Computed properties of KNaSiN2 (Cm)

The starting structure is that of K2CN2 (C2/m), with half of the K replaced by Na and C replaced by Si in one ordered arrangement.

PBEsol: plane-wave DFT (VASP), gave the structure
HSE06@PBE: hybrid DFT (GPAW), at the PBEsol geometry
PET-OMat-S: machine-learned potential, relaxed for itself
TPSS: meta-GGA DFT (VASP), at the PBEsol geometry

Computing times, on virtual CPUs of a shared server
Method | k-points | One run
PBEsol (VASP) | 11×11×7 | not given
TPSS (VASP) | 11×11×7 | not given
HSE06@PBE (GPAW) | 4×4×3 | 1.8 min on 2 CPUs
PET-OMat-S | n/a | under 1 s on 1 CPU
One run is the wall time to compute the 5-atom cell from scratch, at fixed geometry with those k-points, plus any analysis of its bands, orbitals and charges, which differs between methods.

A machine-learned potential finds that this structure, once disturbed, distorts and gains at least 6 meV per atom.

Property | Method and value
Band gap (eV) | PBEsol gives 0.44, HSE06@PBE gives 1.51, TPSS gives 0.61
Formation energy (eV/atom) | PBEsol gives −0.122, PET-OMat-S gives −0.141
Volume per atom (Å³) | PBEsol gives 18.68, PET-OMat-S gives 19.79
Harmonic-mean electron mass (m_e) | PBEsol gives 0.319

In PBEsol the gap is direct; the valence edge is mainly N p.

At 0 K, PET-OMat-S finds it unstable, with imaginary vibration at the zone centre (down to 54i cm⁻¹).

The crystal is monoclinic, Cm (No. 8), with a = 5.434 Å, b = 5.403 Å, c = 6.890 Å, β = 112.6°. Its sites are N 2a (0.850, 0, 0.746), 2a (0.138, 0, 0.252); Na 2a (0.342, 0, 0.671); Si 2a (0.997, 0, 0.000); K 2a (0.672, 0, 0.331). K has 5 N at 2.64 to 2.78 Å; Na has 5 N at 2.60 to 2.91 Å.